Crystal record: Y8RuIrSe6 (Immm)

Y8RuIrSe6 was built from Y4IrS3 (Cmmm) by replacing S by Se, then replacing 50% of the Ir by Ru in an ordered pattern.

The geometry is from r2SCAN (VASP, 450 eV cutoff) under symmetry constraints. Values from PBEsol (VASP) and the machine-learned potential PET-MAD-S 1.6 follow a separate relaxation.

Computing times, on virtual CPUs of a shared Intel Xeon server
Method | k-points | One run
r2SCAN (VASP) | 6×6×6 | not given
r2SCAN (GPAW) | 6×6×6 | 35 min on 8 CPUs
PBEsol (VASP) | 6×6×6 | not given
OFR2 (VASP) | 6×6×6 | not given
PET-MAD-S 1.6 | n/a | under 1 s on 1 CPU
One run is the wall time to compute the 16-atom cell from scratch, at fixed geometry with those k-points, plus any analysis of its bands, orbitals and charges, which differs between methods.

The density of states is a broadened average over interpolated bands, and can be 20% or more from the value at the Fermi level itself.

Formation energy (eV/atom): r2SCAN gives −1.691, PBEsol gives −1.482, PET-MAD-S 1.6 gives −1.671
Volume per atom (Å³): r2SCAN gives 24.47, PBEsol gives 23.47, PET-MAD-S 1.6 gives 24.62
Bulk modulus (GPa): PET-MAD-S 1.6 gives 61
Density of states within 0.4 eV of E_F (states/eV per atom): r2SCAN gives 0.57, PBEsol gives 0.58

It has no band gap in r2SCAN.

At 0 K, PET-MAD-S 1.6 finds it unstable, with imaginary vibration at the zone centre (down to 50i cm⁻¹).

data_Y8RuIrSe6
_symmetry_space_group_name_H-M 'Immm'
_symmetry_Int_Tables_number 71
_cell_length_a 8.014
_cell_length_b 8.437
_cell_length_c 11.583
_cell_angle_alpha 90
_cell_angle_beta 90
_cell_angle_gamma 90
loop_
_atom_site_label
_atom_site_fract_x
_atom_site_fract_y
_atom_site_fract_z
Se1 0 0 0
Se2 0.5 0 0
Se3 0.25 0.25 0.25
Y1 0.2511 0.2665 0
Y2 0 0.5 0.2265
Y3 0 0 0.2672
Ru1 0 0.5 0
Ir1 0 0 0.5